Relaxed structures: Sc2Si3

In Sc2Si3, one Sc atom in 12 was replaced by Zr, Lu or Ta. All runs used one cell of 30 atoms, in which the atoms and the lattice relaxed.

Sc2Si3 (Fdd2), relaxed in HISS:
{"group": "Fdd2", "cell": {"a": 8.972, "b": 13.609, "c": 5.344}, "sites": [["Sc", "16b", 0.072, 0.1986, 0.0013], ["Si", "8a", 0, 0, 0.1483], ["Si", "16b", 0.0733, 0.1197, 0.5026]]}

Sc2Si3 (Fdd2), relaxed in HSE06:
{"group": "Fdd2", "cell": {"a": 9.0, "b": 13.637, "c": 5.366}, "sites": [["Sc", "16b", 0.0716, 0.1986, 0.0013], ["Si", "8a", 0, 0, 0.1466], ["Si", "16b", 0.073, 0.1195, 0.5034]]}

Zr substituting for Sc in Sc2Si3 (Fdd2), 1 in 12, relaxed in r2SCAN:
30
Lattice="4.5131 -6.8553 0.0001 4.5084 6.8521 0.0067 4.5168 0.0024 8.0024" pbc="T T T"
Sc 3.863 -4.13 0.012
Sc 5.168 4.115 0.008
Si 6.771 -3.423 0.505
Si 2.908 -1.769 1.323
Sc 7.43 -0.695 1.332
Sc 1.599 0.699 1.34
Si 6.11 1.773 1.331
Si 4.507 0.007 1.871
Zr 5.168 -2.733 2.657
Si 8.364 1.637 2.661
Sc 3.854 2.723 2.672
Si 5.163 5.2 2.662
Si 6.77 3.426 3.188
Si 6.121 -5.06 3.999
Si 7.412 -1.789 3.992
Sc 2.911 -0.692 4.01
Sc 6.115 0.7 4.013
Si 9.024 0.008 4.512
Si 8.371 -5.205 5.327
Sc 9.679 -2.733 5.339
Si 5.177 -1.663 5.316
Sc 8.371 2.726 5.341
Si 6.786 -3.432 5.881
Sc 7.426 -0.702 6.664
Sc 10.624 0.707 6.68
Si 6.119 1.782 6.664
Si 7.423 5.074 6.665
Si 4.521 0.003 7.178
Si 9.679 -1.635 7.994
Si 8.362 1.647 7.996

Zr substituting for Sc in Sc2Si3 (Fdd2), 1 in 12, relaxed in PBEsol:
30
Lattice="4.4859 -6.7697 -0.0001 4.4836 6.7682 0.0064 4.4903 0.0031 7.9723" pbc="T T T"
Sc 3.852 -4.082 0.008
Si 6.734 -3.38 0.534
Si 2.879 -1.761 1.303
Sc 7.372 -0.691 1.322
Sc 1.603 0.698 1.332
Si 6.083 1.768 1.311
Si 4.482 0.008 1.896
Zr 5.126 -2.695 2.645
Si 8.324 1.6 2.638
Si 5.124 5.155 2.639
Sc 3.845 2.687 2.658
Si 6.732 3.385 3.21
Si 6.093 -4.981 3.971
Si 7.363 -1.781 3.964
Sc 2.88 -0.688 3.99
Sc 6.093 0.696 3.993
Si 8.973 0.008 4.532
Si 8.332 -5.155 5.293
Sc 9.611 -2.692 5.315
Si 5.136 -1.625 5.283
Sc 8.336 2.688 5.319
Si 6.746 -3.388 5.891
Sc 7.369 -0.696 6.636
Si 6.091 1.776 6.625
Si 7.373 4.998 6.625
Sc 10.577 0.704 6.651
Si 4.494 0.004 7.188
Si 9.613 -1.598 7.949
Si 8.326 1.61 7.953
Sc 9.615 4.073 7.976

Zr substituting for Sc in Sc2Si3 (Fdd2), 1 in 12, relaxed in HISS:
30
Lattice="4.4855 -6.8008 -0.0015 4.4792 6.7966 0.0103 4.4901 0.0048 8.0268" pbc="T T T"
Sc 3.843 -4.1 0.003
Si 6.732 -3.396 0.53
Si 2.895 -1.757 1.325
Sc 7.379 -0.69 1.327
Sc 1.593 0.696 1.336
Si 6.061 1.762 1.331
Si 4.479 0.008 1.912
Zr 5.131 -2.708 2.651
Si 8.304 1.618 2.668
Sc 3.835 2.699 2.672
Si 5.14 5.165 2.667
Si 6.73 3.401 3.227
Si 6.074 -5.007 4.004
Si 7.373 -1.784 4
Sc 2.888 -0.685 4.016
Sc 6.083 0.698 4.019
Si 8.967 0.011 4.551
Si 8.31 -5.167 5.338
Sc 9.615 -2.708 5.344
Si 5.158 -1.647 5.322
Sc 8.324 2.702 5.352
Si 6.746 -3.404 5.932
Sc 7.377 -0.699 6.675
Sc 10.563 0.706 6.692
Si 6.072 1.776 6.682
Si 7.384 5.028 6.685
Si 4.494 0.005 7.227
Si 9.631 -1.613 8.013
Si 8.303 1.626 8.019
Sc 9.62 4.087 8.028

Zr substituting for Sc in Sc2Si3 (Fdd2), 1 in 12, relaxed in HSE06:
30
Lattice="4.5003 -6.8166 -0.0022 4.4938 6.8123 0.0104 4.5043 0.0053 8.0556" pbc="T T T"
Sc 3.859 -4.11 0.003
Si 6.753 -3.404 0.541
Si 2.903 -1.766 1.325
Sc 7.4 -0.692 1.332
Sc 1.602 0.697 1.341
Si 6.083 1.77 1.331
Si 4.494 0.007 1.925
Zr 5.145 -2.713 2.661
Si 8.334 1.619 2.673
Sc 3.851 2.705 2.683
Si 5.153 5.181 2.673
Si 6.752 3.409 3.247
Si 6.096 -5.014 4.013
Si 7.394 -1.792 4.009
Sc 2.894 -0.687 4.03
Sc 6.106 0.7 4.033
Si 8.996 0.011 4.576
Si 5.171 -1.646 5.336
Si 8.34 -5.183 5.352
Sc 9.643 -2.714 5.364
Sc 8.354 2.708 5.372
Si 6.769 -3.411 5.96
Sc 7.397 -0.7 6.699
Sc 10.601 0.707 6.716
Si 6.094 1.784 6.701
Si 7.406 5.036 6.704
Si 4.509 0.005 7.262
Si 9.659 -1.613 8.037
Si 8.333 1.626 8.043
Sc 9.648 4.096 8.057

Lu substituting for Sc in Sc2Si3 (Fdd2), 1 in 12, relaxed in r2SCAN:
30
Lattice="4.5193 -6.8746 0.0053 4.5294 6.8815 -0.0033 4.5261 -0.0017 8.0144" pbc="T T T"
Sc 5.182 4.146 0.002
Si 6.804 -3.435 0.487
Si 2.902 -1.772 1.316
Sc 7.444 -0.696 1.333
Sc 1.603 0.712 1.338
Si 6.131 1.791 1.328
Si 4.518 0.015 1.843
Lu 5.192 -2.735 2.693
Si 8.378 1.635 2.663
Sc 3.873 2.739 2.671
Si 5.187 5.228 2.661
Si 6.787 3.436 3.187
Si 6.137 -5.114 4.015
Si 7.475 -1.772 4.009
Sc 2.917 -0.703 4.008
Sc 6.127 0.698 4.008
Si 9.062 0 4.538
Si 8.391 -5.22 5.337
Sc 9.712 -2.735 5.349
Si 5.168 -1.645 5.368
Sc 8.388 2.73 5.356
Si 6.776 -3.433 5.846
Sc 7.445 -0.698 6.681
Sc 10.657 0.708 6.685
Si 6.129 1.777 6.668
Si 7.447 5.104 6.664
Si 4.519 0.005 7.202
Sc 8.381 -4.139 8.008
Si 9.703 -1.65 7.994
Si 8.4 1.652 8.005

Lu substituting for Sc in Sc2Si3 (Fdd2), 1 in 12, relaxed in PBEsol:
30
Lattice="4.4915 -6.7859 0.0052 4.5036 6.794 -0.0029 4.4995 -0.0008 7.9868" pbc="T T T"
Si 6.764 -3.39 0.519
Si 2.875 -1.766 1.297
Sc 7.384 -0.692 1.325
Sc 1.609 0.708 1.329
Si 6.103 1.787 1.31
Si 4.488 0.019 1.872
Si 8.339 1.596 2.641
Si 5.149 5.18 2.638
Lu 5.147 -2.695 2.679
Sc 3.862 2.703 2.658
Si 6.747 3.393 3.21
Si 6.108 -5.035 3.988
Si 7.421 -1.762 3.984
Sc 2.886 -0.7 3.99
Sc 6.105 0.696 3.99
Si 9.008 0.001 4.561
Si 8.35 -5.17 5.305
Sc 9.639 -2.694 5.327
Si 5.131 -1.606 5.334
Sc 8.354 2.692 5.332
Si 6.736 -3.389 5.861
Si 6.102 1.771 6.63
Si 7.394 5.023 6.627
Sc 7.386 -0.694 6.655
Sc 10.61 0.706 6.659
Si 4.494 0.005 7.215
Sc 8.346 -4.089 7.977
Si 9.637 -1.609 7.954
Si 8.36 1.615 7.963
Sc 9.637 4.099 7.984

Lu substituting for Sc in Sc2Si3 (Fdd2), 1 in 12, relaxed in HISS:
30
Lattice="4.493 -6.8231 0.0084 4.504 6.8305 -0.0066 4.5 -0.0052 8.0411" pbc="T T T"
Si 6.765 -3.409 0.516
Si 2.893 -1.763 1.312
Sc 7.395 -0.693 1.326
Sc 1.599 0.711 1.333
Si 6.087 1.787 1.327
Si 4.487 0.021 1.873
Lu 5.158 -2.713 2.698
Si 8.319 1.611 2.665
Sc 3.858 2.718 2.669
Si 5.167 5.196 2.664
Si 6.746 3.407 3.224
Si 6.093 -5.077 4.029
Si 7.446 -1.762 4.018
Sc 2.895 -0.704 4.012
Sc 6.096 0.693 4.012
Si 9.012 -0.005 4.587
Si 8.333 -5.192 5.352
Sc 9.65 -2.714 5.36
Si 5.146 -1.627 5.386
Sc 8.346 2.701 5.363
Si 6.735 -3.411 5.893
Sc 7.397 -0.698 6.695
Sc 10.603 0.702 6.699
Si 6.086 1.767 6.684
Si 7.415 5.054 6.678
Si 4.495 0.001 7.254
Sc 8.338 -4.114 8.024
Si 9.655 -1.633 8.018
Si 8.343 1.631 8.024
Sc 9.646 4.116 8.032

Lu substituting for Sc in Sc2Si3 (Fdd2), 1 in 12, relaxed in HSE06:
30
Lattice="4.5077 -6.8377 0.0086 4.5196 6.8457 -0.0069 4.5152 -0.0051 8.0738" pbc="T T T"
Si 6.79 -3.416 0.525
Si 2.9 -1.77 1.312
Sc 7.417 -0.695 1.332
Sc 1.608 0.713 1.338
Si 6.11 1.796 1.328
Si 4.501 0.023 1.89
Lu 5.172 -2.718 2.709
Si 8.348 1.61 2.671
Sc 3.873 2.724 2.68
Si 5.183 5.212 2.669
Si 6.767 3.414 3.246
Si 6.116 -5.085 4.043
Si 7.47 -1.769 4.03
Sc 2.901 -0.706 4.028
Sc 6.12 0.695 4.028
Si 9.042 -0.004 4.615
Si 8.363 -5.207 5.369
Sc 9.679 -2.72 5.382
Si 5.161 -1.626 5.404
Sc 8.378 2.708 5.384
Si 6.758 -3.418 5.926
Sc 7.418 -0.699 6.722
Sc 10.643 0.704 6.726
Si 6.109 1.775 6.707
Si 7.437 5.062 6.7
Si 4.51 0.001 7.294
Si 9.685 -1.632 8.046
Sc 8.369 -4.123 8.057
Si 8.374 1.63 8.052
Sc 9.676 4.125 8.065

Ta substituting for Sc in Sc2Si3 (Fdd2), 1 in 12, relaxed in r2SCAN:
30
Lattice="4.5047 -6.8271 -0.0137 4.4818 6.8116 0.014 4.4936 0.009 7.9612" pbc="T T T"
Sc 3.868 -4.114 0.026
Si 5.145 -1.626 0.001
Sc 5.151 4.078 0.009
Si 6.714 -3.405 0.546
Si 2.921 -1.782 1.331
Sc 7.409 -0.696 1.325
Sc 1.596 0.679 1.345
Si 6.092 1.753 1.327
Si 4.501 -0.022 1.872
Ta 5.14 -2.73 2.606
Si 8.354 1.664 2.64
Sc 3.83 2.698 2.663
Si 5.127 5.162 2.652
Si 6.726 3.409 3.18
Si 7.324 -1.812 3.933
Si 6.096 -4.978 3.956
Sc 2.902 -0.683 3.994
Sc 6.094 0.708 3.996
Si 8.968 0.025 4.448
Si 5.168 -1.684 5.214
Si 8.341 -5.185 5.293
Sc 9.632 -2.724 5.301
Sc 8.337 2.72 5.296
Si 6.789 -3.423 5.884
Sc 7.391 -0.704 6.616
Sc 10.573 0.701 6.643
Si 6.096 1.792 6.644
Si 7.381 5.032 6.644
Si 4.508 0.002 7.124
Si 8.307 1.649 7.955

Ta substituting for Sc in Sc2Si3 (Fdd2), 1 in 12, relaxed in PBEsol:
30
Lattice="4.478 -6.7418 -0.0125 4.4579 6.7283 0.0116 4.4672 0.0078 7.9386" pbc="T T T"
Sc 3.856 -4.066 0.019
Si 6.679 -3.363 0.576
Si 2.889 -1.775 1.31
Sc 7.352 -0.692 1.315
Sc 1.6 0.679 1.337
Si 6.065 1.751 1.307
Si 4.477 -0.024 1.896
Ta 5.096 -2.692 2.603
Si 8.31 1.623 2.618
Sc 3.824 2.658 2.65
Si 5.089 5.114 2.629
Si 6.693 3.367 3.209
Si 6.07 -4.901 3.933
Si 7.281 -1.806 3.911
Sc 2.869 -0.678 3.974
Sc 6.074 0.701 3.978
Si 8.921 0.022 4.474
Si 5.122 -1.642 5.195
Si 8.303 -5.137 5.264
Sc 9.565 -2.682 5.281
Sc 8.303 2.679 5.282
Si 6.744 -3.378 5.896
Sc 7.335 -0.697 6.594
Sc 10.528 0.695 6.618
Si 6.069 1.787 6.609
Si 7.335 4.954 6.606
Si 4.479 0.005 7.145
Si 9.574 -1.583 7.92
Si 8.274 1.609 7.918
Sc 9.573 4.044 7.944

Ta substituting for Sc in Sc2Si3 (Fdd2), 1 in 12, relaxed in HISS:
30
Lattice="4.4766 -6.7757 -0.0212 4.4546 6.7608 0.024 4.4681 0.0194 7.9802" pbc="T T T"
Sc 3.844 -4.086 0.012
Si 6.675 -3.377 0.562
Si 2.902 -1.77 1.331
Sc 7.362 -0.69 1.321
Sc 1.589 0.677 1.344
Si 6.045 1.744 1.331
Si 4.473 -0.023 1.906
Ta 5.102 -2.705 2.598
Si 8.295 1.644 2.648
Sc 3.813 2.675 2.666
Si 5.107 5.127 2.657
Si 6.697 3.392 3.221
Si 7.285 -1.8 3.936
Si 6.053 -4.925 3.954
Sc 2.877 -0.67 3.999
Sc 6.063 0.713 4.002
Si 8.915 0.037 4.482
Si 5.148 -1.66 5.213
Si 8.28 -5.143 5.297
Sc 9.572 -2.695 5.297
Sc 8.293 2.703 5.312
Si 6.746 -3.389 5.919
Sc 7.344 -0.693 6.623
Sc 10.514 0.708 6.653
Si 6.051 1.795 6.66
Si 7.345 4.996 6.666
Si 4.482 0.015 7.17
Si 9.592 -1.587 7.972
Si 8.251 1.636 7.977
Sc 9.583 4.066 7.987

Ta substituting for Sc in Sc2Si3 (Fdd2), 1 in 12, relaxed in HSE06:
30
Lattice="4.4913 -6.7912 -0.0222 4.4706 6.7771 0.0227 4.4815 0.0196 8.0118" pbc="T T T"
Sc 3.86 -4.096 0.011
Si 6.697 -3.384 0.572
Si 2.91 -1.781 1.331
Sc 7.383 -0.691 1.324
Sc 1.598 0.679 1.349
Si 6.068 1.754 1.33
Si 4.488 -0.024 1.918
Ta 5.118 -2.712 2.61
Si 8.325 1.646 2.653
Sc 3.829 2.682 2.676
Si 5.12 5.145 2.663
Si 6.717 3.4 3.242
Si 7.308 -1.806 3.946
Si 6.074 -4.933 3.965
Sc 2.883 -0.672 4.013
Sc 6.086 0.714 4.015
Si 8.944 0.037 4.509
Si 5.159 -1.658 5.23
Si 8.311 -5.16 5.313
Sc 9.601 -2.699 5.318
Sc 8.323 2.71 5.333
Si 6.766 -3.396 5.947
Sc 7.364 -0.693 6.649
Sc 10.553 0.709 6.678
Si 6.073 1.803 6.681
Si 7.37 5.005 6.685
Si 4.495 0.016 7.209
Si 9.62 -1.587 7.998
Si 8.281 1.637 8.003
Sc 9.611 4.077 8.018
